Relaxed structures: Cu2SnTe3

In Cu2SnTe3, one Sn atom in 5 was replaced by Mg or Se. All runs used one cell of 30 atoms, in which the atoms and the lattice relaxed.

Mg substituting for Sn in Cu2SnTe3 (Cm), 1 in 5, relaxed in r2SCAN:
30
Lattice="6.4438 6.4913 3.051 6.4438 -6.4913 3.051 8.5991 0 -6.1179" pbc="T T T"
Te 6.48 0 -4.431
Te 10.723 0 -4.439
Cu 10.775 -2.199 -3.09
Cu 10.775 2.199 -3.09
Te 12.918 -2.362 -1.688
Te 8.612 -2.329 -1.715
Te 17.187 -2.334 -1.698
Te 8.612 2.329 -1.715
Te 17.187 2.334 -1.698
Te 12.918 2.362 -1.688
Sn 8.599 0 -0.166
Sn 12.883 0 -0.184
Sn 4.248 0 -0.138
Sn 17.231 0 -0.138
Cu 8.562 -4.263 -0.03
Cu 12.878 -4.301 -0.014
Cu 8.562 4.263 -0.03
Cu 12.878 4.301 -0.014
Te 6.442 -4.196 1.388
Te 10.717 -4.159 1.356
Te 6.442 4.196 1.388
Te 10.717 4.159 1.356
Te 6.443 0 1.697
Te 10.745 0 1.724
Te 15.03 0 1.694
Cu 6.449 -2.229 3.002
Cu 10.751 -2.239 3.042
Cu 6.449 2.229 3.002
Cu 10.751 2.239 3.042
Mg 12.887 0 5.934

Mg substituting for Sn in Cu2SnTe3 (Cm), 1 in 5, relaxed in PBEsol:
30
Lattice="6.3928 6.4366 3.0198 6.3928 -6.4366 3.0198 8.5325 0 -6.0583" pbc="T T T"
Te 6.445 0 -4.366
Te 10.627 0 -4.375
Cu 10.692 -2.176 -3.056
Cu 10.692 2.176 -3.056
Te 12.817 -2.366 -1.686
Te 8.546 -2.329 -1.712
Te 17.051 -2.336 -1.695
Te 8.546 2.329 -1.712
Te 17.051 2.336 -1.695
Te 12.817 2.366 -1.686
Sn 8.534 0 -0.161
Sn 12.778 0 -0.185
Sn 4.214 0 -0.137
Sn 17.098 0 -0.14
Cu 12.778 -4.269 -0.01
Cu 8.498 -4.232 -0.035
Cu 8.498 4.232 -0.035
Cu 12.778 4.269 -0.01
Te 10.633 -4.105 1.326
Te 10.633 4.105 1.326
Te 6.391 -4.139 1.358
Te 6.391 4.139 1.358
Te 6.39 0 1.709
Te 10.661 0 1.738
Te 14.913 0 1.699
Cu 6.397 -2.202 2.976
Cu 10.66 -2.217 3.009
Cu 6.397 2.202 2.976
Cu 10.66 2.217 3.009
Mg 12.786 0 5.856

Se substituting for Sn in Cu2SnTe3 (Cm), 1 in 5, relaxed in r2SCAN:
30
Lattice="6.4667 6.4374 3.0686 6.4667 -6.4374 3.0686 8.641 0 -6.1772" pbc="T T T"
Te 6.552 0 -4.526
Te 10.86 0 -4.213
Cu 10.818 -2.249 -3.048
Cu 10.818 2.249 -3.048
Te 12.969 -2.403 -1.672
Te 8.598 -2.281 -1.749
Te 17.224 -2.293 -1.705
Te 8.598 2.281 -1.749
Te 17.224 2.293 -1.705
Te 12.969 2.403 -1.672
Sn 12.937 0 -0.214
Cu 8.606 -4.187 -0.077
Sn 4.098 0 -0.115
Sn 8.586 0 -0.146
Sn 17.324 0 -0.085
Cu 8.606 4.187 -0.077
Cu 12.863 -4.355 -0.001
Cu 12.863 4.355 -0.001
Te 6.453 -4.136 1.294
Te 6.453 4.136 1.294
Te 10.721 -4.112 1.388
Te 10.721 4.112 1.388
Te 6.403 0 1.681
Te 10.774 0 1.686
Te 15.066 0 1.678
Cu 6.439 -2.237 3.03
Cu 6.439 2.237 3.03
Cu 10.732 -2.187 3.072
Cu 10.732 2.187 3.072
Se 13.694 0 5.519

Se substituting for Sn in Cu2SnTe3 (Cm), 1 in 5, relaxed in PBEsol:
30
Lattice="6.3468 6.382 3.0317 6.3468 -6.382 3.0317 8.5151 0 -6.1751" pbc="T T T"
Te 6.557 0 -4.549
Te 10.662 0 -4.112
Cu 10.638 -2.271 -3.05
Cu 10.638 2.271 -3.05
Te 8.452 -2.274 -1.769
Te 16.937 -2.286 -1.774
Te 8.452 2.274 -1.769
Te 16.937 2.286 -1.774
Te 12.776 -2.415 -1.715
Te 12.776 2.415 -1.715
Se 0.808 0 -0.528
Sn 12.717 0 -0.262
Sn 3.821 0 -0.207
Cu 12.65 -4.341 -0.059
Cu 8.47 -4.15 -0.117
Sn 8.4 0 -0.142
Sn 17.052 0 -0.146
Cu 8.47 4.15 -0.117
Cu 12.65 4.341 -0.059
Te 6.369 -4.084 1.273
Te 10.557 -4.037 1.319
Te 10.557 4.037 1.319
Te 6.369 4.084 1.273
Te 6.189 0 1.626
Te 10.597 0 1.675
Te 14.829 0 1.651
Cu 6.315 -2.184 2.964
Cu 10.549 -2.165 3.022
Cu 6.315 2.184 2.964
Cu 10.549 2.165 3.022
